Relaxed structures: TaSiC2

In TaSiC2, one C atom in 24 (site 5 of 8) was replaced by P or Ge. All runs used one cell of 48 atoms, in which the atoms and the lattice relaxed.

TaSiC2 (Cm), relaxed in r2SCAN:
{"group": "Cm", "cell": {"a": 5.565, "b": 3.213, "c": 22.004, "beta": 94.84}, "sites": [["C", "2a", 0.0483, 0.5, 0.645], ["C", "2a", 0.0951, 0, 0.2853], ["C", "2a", 0.2241, 0.5, 0.1723], ["C", "2a", 0.2618, 0, 0.7855], ["C", "2a", 0.3446, 0.5, 0.5338], ["C", "2a", 0.3452, 0, 0.0355], ["C", "2a", 0.4662, 0.5, 0.8988], ["C", "2a", 0.4663, 0, 0.3987], ["Si", "2a", 0.1242, 0, 0.3725], ["Si", "2a", 0.2528, 0.5, 0.2583], ["Si", "2a", 0.2911, 0, 0.8734], ["Si", "2a", 0.3745, 0.5, 0.6237], ["Ta", "2a", 0.0819, 0.5, 0.7457], ["Ta", "2a", 0.3766, 0, 0.1301], ["Ta", "2a", 0.4988, 0, 0.4964], ["Ta", "2a", 0.4994, 0.5, 0.998]]}

TaSiC2 (started in Cm), relaxed in PBEsol (doubtful: it relaxed to a cell whose proportions differ from the given one's by over 8%):
{"group": "R3m", "cell": {"a": 3.2, "c": 65.701}, "sites": [["C", "3a", 0, 0, 0.0951], ["C", "3a", 0, 0, 0.2619], ["C", "3a", 0, 0, 0.3453], ["C", "3a", 0, 0, 0.4663], ["C", "3a", 0, 0, 0.5486], ["C", "3a", 0, 0, 0.7241], ["C", "3a", 0, 0, 0.8447], ["C", "3a", 0, 0, 0.9663], ["Si", "3a", 0, 0, 0.1242], ["Si", "3a", 0, 0, 0.2914], ["Si", "3a", 0, 0, 0.7529], ["Si", "3a", 0, 0, 0.8746], ["Ta", "3a", 0, 0, 0.3767], ["Ta", "3a", 0, 0, 0.4987], ["Ta", "3a", 0, 0, 0.5819], ["Ta", "3a", 0, 0, 0.9992]]}

TaSiC2 (Cm), relaxed in HSE06:
{"group": "Cm", "cell": {"a": 5.559, "b": 3.21, "c": 21.944, "beta": 94.85}, "sites": [["C", "2a", 0.0484, 0.5, 0.645], ["C", "2a", 0.095, 0, 0.2851], ["C", "2a", 0.2239, 0.5, 0.172], ["C", "2a", 0.2619, 0, 0.7857], ["C", "2a", 0.3446, 0.5, 0.5335], ["C", "2a", 0.3452, 0, 0.0353], ["C", "2a", 0.4662, 0, 0.3986], ["C", "2a", 0.4664, 0.5, 0.8991], ["Si", "2a", 0.1241, 0, 0.3725], ["Si", "2a", 0.2528, 0.5, 0.2584], ["Si", "2a", 0.2912, 0, 0.8737], ["Si", "2a", 0.3746, 0.5, 0.6238], ["Ta", "2a", 0.082, 0.5, 0.746], ["Ta", "2a", 0.3765, 0, 0.1299], ["Ta", "2a", 0.4989, 0, 0.4965], ["Ta", "2a", 0.4995, 0.5, 0.9981]]}

TaSiC2 (Cm), relaxed in HSE12s:
{"group": "Cm", "cell": {"a": 5.552, "b": 3.206, "c": 21.902, "beta": 94.85}, "sites": [["C", "2a", 0.0337, 0, 0.1009], ["C", "2a", 0.0338, 0.5, 0.6015], ["C", "2a", 0.1548, 0.5, 0.9647], ["C", "2a", 0.1555, 0, 0.4665], ["C", "2a", 0.2381, 0.5, 0.2143], ["C", "2a", 0.2761, 0, 0.828], ["C", "2a", 0.4049, 0.5, 0.7149], ["C", "2a", 0.4517, 0, 0.355], ["Si", "2a", 0.1255, 0, 0.3764], ["Si", "2a", 0.2088, 0.5, 0.1263], ["Si", "2a", 0.2472, 0, 0.7416], ["Si", "2a", 0.3758, 0.5, 0.6276], ["Ta", "2a", 0.0005, 0, 0.0018], ["Ta", "2a", 0.0012, 0.5, 0.5035], ["Ta", "2a", 0.1235, 0.5, 0.87], ["Ta", "2a", 0.418, 0, 0.2539]]}

P substituting for C (site 5 of 8) in TaSiC2 (Cm), 1 in 24, relaxed in r2SCAN:
48
Lattice="4.8165 -2.7808 0.0028 4.8251 2.7957 0.0014 -1.5958 0.9214 22.2613" pbc="T T T"
C 1.603 -0.925 0.787
C 4.816 -0.921 0.788
C 3.215 1.865 0.788
Ta 1.599 -0.922 2.86
Ta 4.812 -0.919 2.862
Ta 3.21 1.868 2.861
C 1.602 0.936 3.78
C 4.817 0.94 3.778
C 8.029 0.945 3.782
Si 3.207 -1.849 5.675
Si 1.602 0.933 5.673
Si 4.816 0.941 5.671
C 3.211 0.01 6.263
C 6.423 0.013 6.251
C 4.819 2.796 6.263
Si 3.22 0.017 8.192
Si 6.428 0.01 8.16
Si 4.818 2.784 8.192
C 4.831 -0.92 8.718
C 6.435 1.857 8.718
C 3.196 1.876 8.751
Ta 4.721 -1.104 10.844
Ta 1.714 -0.75 10.843
Ta 3.195 1.876 10.945
C 7.957 0.906 11.9
C 1.6 1.018 11.897
P 4.973 0.85 12.093
Si 1.624 0.931 13.866
Si 8.044 0.929 13.868
C 4.829 -1.009 14.526
C 1.685 -0.892 14.524
Si 4.84 0.927 14.481
C 3.177 1.886 14.51
Ta 4.838 -0.904 16.692
Ta 3.258 1.84 16.687
Ta 6.425 1.844 16.692
C 0.013 0.009 17.575
C 3.213 -0.011 17.576
C 6.46 -0.009 17.577
Si 0.011 -0.004 19.499
Si 3.223 -0.002 19.5
Si 6.441 0.002 19.503
C 3.221 -1.859 20.056
C 1.618 0.926 20.054
C 4.833 0.931 20.057
Ta 3.216 -1.857 22.231
Ta 1.613 0.93 22.23
Ta 4.828 0.934 22.231

P substituting for C (site 5 of 8) in TaSiC2 (Cm), 1 in 24, relaxed in PBEsol (doubtful: it relaxed to a cell whose proportions differ from the given one's by over 8%):
48
Lattice="4.7984 -2.7704 -0.0001 4.7985 2.7706 0 -1.5998 0.9237 22.2812" pbc="T T T"
C 4.801 -0.922 0.795
C 3.197 1.848 0.795
C 6.399 1.844 0.795
Ta 1.6 -0.918 2.857
Ta 4.794 -0.927 2.857
Ta 3.203 1.845 2.857
C 1.6 0.928 3.781
C 4.802 0.921 3.779
C 7.994 0.921 3.781
Si 3.199 -1.847 5.676
Si 1.6 0.924 5.676
Si 4.799 0.923 5.672
C 3.2 0.001 6.256
C 6.397 0.001 6.256
C 4.799 2.769 6.256
Si 3.204 0.003 8.179
Si 6.394 0.003 8.18
Si 4.798 2.765 8.179
C 1.604 -0.921 8.731
C 4.799 -0.928 8.731
C 3.195 1.849 8.732
Ta 4.796 -1.078 10.876
Ta 1.732 -0.844 10.876
Ta 3.065 1.924 10.878
C 1.598 0.926 11.917
C 7.994 0.924 11.917
P 4.8 0.923 12.094
Si 3.198 -1.847 13.886
Si 1.599 0.924 13.886
C 4.798 -0.99 14.531
C 1.657 -0.889 14.531
Si 4.798 0.924 14.516
C 3.14 1.881 14.531
Ta 4.798 -0.902 16.696
Ta 3.217 1.837 16.697
Ta 6.379 1.837 16.696
C 0 0.013 17.598
C 3.187 -0.006 17.597
C 6.409 -0.006 17.597
Si 0 0.003 19.529
Si 3.196 -0.001 19.529
Si 6.401 -0.001 19.529
C 3.199 -1.847 20.075
C 1.599 0.923 20.076
C 4.799 0.924 20.073
Ta 3.199 -1.847 22.239
Ta 1.6 0.924 22.239
Ta 4.798 0.924 22.226

P substituting for C (site 5 of 8) in TaSiC2 (Cm), 1 in 24, relaxed in HSE06:
48
Lattice="4.8087 -2.7763 0.003 4.8183 2.7929 0.0015 -1.5925 0.9194 22.212" pbc="T T T"
C 1.6 -0.922 0.779
C 4.808 -0.919 0.781
C 3.211 1.863 0.781
Ta 1.594 -0.919 2.848
Ta 4.802 -0.916 2.849
Ta 3.203 1.867 2.848
C 3.196 -1.846 3.765
C 1.597 0.937 3.764
C 4.808 0.941 3.762
Si 3.199 -1.845 5.662
Si 1.597 0.934 5.661
Si 4.806 0.942 5.658
C 3.203 0.012 6.243
C 6.411 0.015 6.232
C 4.81 2.794 6.243
Si 6.418 0.011 8.139
Si 3.214 0.021 8.168
Si 4.808 2.781 8.168
C 4.821 -0.918 8.693
C 3.19 1.875 8.729
C 6.424 1.859 8.693
Ta 4.71 -1.098 10.814
Ta 1.706 -0.748 10.812
Ta 3.2 1.869 10.93
C 7.95 0.904 11.865
C 1.602 1.014 11.862
P 4.982 0.84 12.077
Si 1.624 0.93 13.839
Si 8.034 0.927 13.842
C 4.823 -1.005 14.498
C 1.682 -0.892 14.496
Si 4.834 0.926 14.465
C 3.176 1.883 14.483
Ta 4.833 -0.909 16.663
Ta 3.252 1.839 16.66
Ta 6.422 1.844 16.663
C 0.016 0.005 17.54
C 3.213 -0.011 17.542
C 6.45 -0.008 17.542
Si 0.012 -0.005 19.462
Si 3.22 -0.002 19.464
Si 6.432 0.003 19.467
C 3.217 -1.857 20.016
C 1.618 0.924 20.015
C 4.827 0.93 20.02
Ta 3.211 -1.854 22.185
Ta 1.611 0.928 22.184
Ta 4.821 0.933 22.186

Ge substituting for C (site 5 of 8) in TaSiC2 (Cm), 1 in 24, relaxed in r2SCAN:
48
Lattice="4.8258 -2.7862 0 4.8257 2.786 0 -1.6086 0.9287 22.3504" pbc="T T T"
C 4.827 -0.928 0.791
C 3.217 1.857 0.79
C 6.434 1.856 0.791
Ta 1.609 -0.925 2.863
Ta 4.823 -0.93 2.863
Ta 3.218 1.857 2.862
C 1.608 0.932 3.783
C 4.827 0.928 3.778
C 8.04 0.928 3.783
Si 3.216 -1.857 5.674
Si 1.608 0.929 5.674
Si 4.825 0.929 5.668
C 3.22 0.002 6.259
C 6.431 0.002 6.26
C 4.825 2.783 6.259
Si 3.221 0.003 8.178
Si 6.429 0.003 8.179
Si 4.825 2.781 8.178
C 1.617 -0.923 8.737
C 4.825 -0.939 8.737
C 3.208 1.863 8.737
Ta 4.828 -1.165 10.883
Ta 1.814 -0.812 10.883
Ta 3.013 1.975 10.884
C 3.219 -1.858 11.976
C 1.61 0.927 11.976
Ge 4.827 0.928 12.144
Si 3.217 -1.858 13.949
Si 1.609 0.928 13.949
C 4.826 -1.004 14.597
C 1.673 -0.892 14.597
Si 4.826 0.929 14.61
C 3.153 1.895 14.597
Ta 4.826 -0.903 16.773
Ta 3.239 1.845 16.773
Ta 6.412 1.845 16.773
C 0 0.014 17.665
C 3.205 -0.007 17.665
C 6.446 -0.007 17.665
Si 0 0.003 19.592
Si 3.215 -0.002 19.592
Si 6.437 -0.002 19.592
C 3.218 -1.858 20.145
C 1.609 0.928 20.145
C 4.826 0.928 20.145
Ta 3.218 -1.857 22.323
Ta 1.608 0.928 22.323
Ta 4.827 0.928 22.316

Ge substituting for C (site 5 of 8) in TaSiC2 (Cm), 1 in 24, relaxed in PBEsol (doubtful: it relaxed to a cell whose proportions differ from the given one's by over 8%):
48
Lattice="4.7973 -2.7697 0.0009 4.7973 2.7697 0.0005 -1.5961 0.9215 22.3541" pbc="T T T"
C 4.798 -0.923 0.802
C 3.197 1.847 0.802
C 6.396 1.845 0.802
Ta 1.599 -0.92 2.861
Ta 4.795 -0.925 2.862
Ta 3.198 1.847 2.861
C 1.598 0.926 3.785
C 4.798 0.923 3.781
C 7.992 0.923 3.786
Si 3.196 -1.846 5.679
Si 1.598 0.924 5.678
Si 4.796 0.924 5.672
C 3.199 0.003 6.26
C 6.392 0.003 6.261
C 4.796 2.768 6.26
Si 3.2 0.003 8.18
Si 6.392 0.003 8.182
Si 4.796 2.767 8.18
C 1.605 -0.917 8.735
C 4.795 -0.931 8.736
C 3.189 1.852 8.735
Ta 4.802 -1.157 10.869
Ta 1.803 -0.81 10.868
Ta 3.002 1.96 10.87
C 3.204 -1.849 11.981
C 1.604 0.92 11.981
Ge 4.802 0.92 12.189
Si 3.202 -1.849 13.94
Si 1.603 0.921 13.939
C 4.801 -0.998 14.594
C 1.666 -0.889 14.594
C 3.14 1.88 14.593
Si 4.801 0.921 14.66
Ta 4.801 -0.903 16.767
Ta 3.221 1.833 16.767
Ta 6.381 1.833 16.767
C 0.003 0.007 17.673
C 3.194 -0.006 17.673
C 6.408 -0.006 17.674
Si 0.004 0 19.605
Si 3.2 -0.003 19.606
Si 6.402 -0.003 19.606
C 1.603 0.921 20.15
C 3.202 -1.849 20.15
C 4.801 0.921 20.15
Ta 3.201 -1.848 22.311
Ta 1.602 0.922 22.311
Ta 4.8 0.921 22.305

Ge substituting for C (site 5 of 8) in TaSiC2 (Cm), 1 in 24, relaxed in HSE06:
48
Lattice="4.8189 -2.7822 0.0011 4.8189 2.7822 0.0006 -1.6026 0.9253 22.3089" pbc="T T T"
C 1.605 -0.927 0.783
C 4.818 -0.927 0.783
C 3.213 1.855 0.783
Ta 1.607 -0.927 2.85
Ta 4.819 -0.928 2.851
Ta 3.212 1.855 2.851
C 1.606 0.928 3.769
C 4.82 0.927 3.765
C 8.031 0.927 3.77
Si 3.212 -1.855 5.664
Si 1.606 0.928 5.664
Si 4.819 0.928 5.657
C 3.215 0.002 6.242
C 6.421 0.002 6.243
C 4.818 2.779 6.242
Si 3.217 0.004 8.159
Si 6.42 0.003 8.16
Si 4.818 2.777 8.159
C 1.615 -0.921 8.715
C 4.818 -0.938 8.716
C 3.202 1.861 8.716
Ta 4.824 -1.167 10.858
Ta 1.817 -0.812 10.858
Ta 3.012 1.97 10.861
C 3.219 -1.857 11.947
C 1.612 0.923 11.947
Ge 4.826 0.923 12.128
Si 3.216 -1.857 13.93
Si 1.61 0.925 13.93
C 4.823 -1.001 14.575
C 1.672 -0.894 14.575
Si 4.822 0.925 14.607
C 3.154 1.889 14.574
Ta 4.822 -0.91 16.751
Ta 3.233 1.843 16.751
Ta 6.411 1.843 16.751
C 0.003 0.008 17.638
C 3.207 -0.007 17.638
C 6.437 -0.007 17.639
Si 0.003 0 19.563
Si 3.214 -0.003 19.563
Si 6.43 -0.003 19.564
C 3.216 -1.857 20.113
C 1.609 0.926 20.113
C 4.822 0.926 20.116
Ta 3.216 -1.856 22.285
Ta 1.609 0.925 22.285
Ta 4.823 0.925 22.282

Ge substituting for C (site 5 of 8) in TaSiC2 (Cm), 1 in 24, relaxed in HSE12s:
48
Lattice="4.8139 -2.7793 0.0016 4.8139 2.7793 0.0008 -1.5993 0.9234 22.2607" pbc="T T T"
C 4.813 -0.925 0.781
C 3.208 1.854 0.782
C 6.417 1.853 0.781
Ta 1.607 -0.926 2.847
Ta 4.814 -0.929 2.848
Ta 3.211 1.852 2.848
C 1.606 0.927 3.762
C 4.817 0.925 3.758
C 8.023 0.925 3.764
Si 4.815 0.926 5.646
Si 3.21 -1.853 5.653
Si 1.605 0.926 5.652
C 3.213 0.002 6.23
C 6.415 0.002 6.231
C 4.814 2.775 6.23
Si 3.215 0.003 8.141
Si 6.413 0.003 8.142
Si 4.814 2.773 8.141
C 1.614 -0.92 8.696
C 4.813 -0.938 8.697
C 3.199 1.859 8.696
Ta 4.82 -1.163 10.836
Ta 1.813 -0.813 10.836
Ta 3.012 1.967 10.838
C 3.216 -1.855 11.919
C 1.61 0.922 11.918
Ge 4.82 0.923 12.106
Si 3.214 -1.856 13.899
Si 1.61 0.923 13.898
C 4.819 -1.002 14.543
C 1.673 -0.893 14.542
C 3.151 1.887 14.542
Si 4.819 0.924 14.568
Ta 4.818 -0.908 16.716
Ta 3.232 1.84 16.716
Ta 6.405 1.84 16.716
C 0.004 0.009 17.599
C 3.203 -0.008 17.6
C 6.433 -0.008 17.6
Si 0.004 0 19.52
Si 3.211 -0.004 19.52
Si 6.425 -0.003 19.521
C 3.213 -1.855 20.07
C 1.609 0.924 20.069
C 4.818 0.924 20.071
Ta 3.213 -1.854 22.241
Ta 1.608 0.924 22.24
Ta 4.819 0.924 22.236
